Tetragonal Ca2Ti2O5 from first principles

This crystal was modelled from Sr2Ti2O5 (P4/mmm) by replacing Sr by Ca.

Method
Structure relaxed by r2SCAN in our DFT code. Relaxed separately: the hybrid HSE06 (our DFT code), PBEsol (our DFT code) and PBEsol+U (VASP; U = 4.2 eV on Ti d).

Computing times, on virtual CPUs of a shared AMD EPYC server
Method | k-points | One run
r2SCAN (our DFT code) | 9×9×5 | 31 s on 1 CPU
PBEsol (our DFT code) | 9×9×5 | 22 s on 1 CPU
PBEsol+U (VASP) | 9×9×5 | not given
LAK (VASP) | 9×9×5 | not given
HSE06 (our DFT code) | 9×9×5 | 33 s on 6 CPUs
PBEsol+DMFT (w2dynamics) | 10×10×6 | not given
One run is the wall time to compute the 9-atom cell from scratch, at fixed geometry with those k-points, plus any analysis of its bands, orbitals and charges, which differs between methods. DMFT's k-points and times are for primitive cells, which can have fewer atoms, and one run covers its bands and all the iterations of its loop.

A machine-learned potential finds that this structure, once disturbed, distorts and gains at least 6 meV per atom. HSE06 tends to make a metal's bands too wide and its moments too large, so a GGA is often nearer to measurement. The density of states is a broadened average over interpolated bands, and can be 20% or more from the value at the Fermi level itself.

Structure
The crystal is tetragonal, P4/mmm (No. 123), with a = 3.874 Å, c = 7.250 Å. Its sites are O 1c (1/2, 1/2, 0), 4i (0, 1/2, 0.281); Ti 2h (1/2, 1/2, 0.268); Ca 1a (0, 0, 0), 1b (0, 0, 1/2).

Properties
Property | r2SCAN | HSE06 | PBEsol | PBEsol+U
Formation energy (eV/atom) | −3.147 | −2.970 | −2.982 | n/a
Volume per atom (Å³) | 12.09 | 12.05 | 11.90 | 12.28
Bulk modulus (GPa) | 156 | 157 | 152 | n/a
Density of states at E_F (states/eV per atom) | 0.29 | 0.11 | 0.36 | 0.16
Shear modulus (GPa) | 77 | 71 | 72 | n/a
Debye temperature from elasticity (K) | 644 | 619 | 619 | n/a
Highest phonon at Γ (cm⁻¹) | n/a | 560 | 636 | n/a

It has no band gap in r2SCAN, and the states at the Fermi level are mainly Ti d. It has none in HSE06 either. Dynamical mean-field theory (PBEsol+DMFT in w2dynamics; U = 4.6 eV and J = 0.57 eV on Ti d; a static U of 8 eV on O p) describes the paramagnet at 600 K. Such results depend on U and J, and some true Mott insulators stay metals. The paramagnet is a Fermi liquid. It has a mass enhancement of 1.3 and no large unscreened d moment.

Stability
At 0 K, PBEsol finds it unstable, with imaginary vibration at the zone centre (down to 121i cm⁻¹).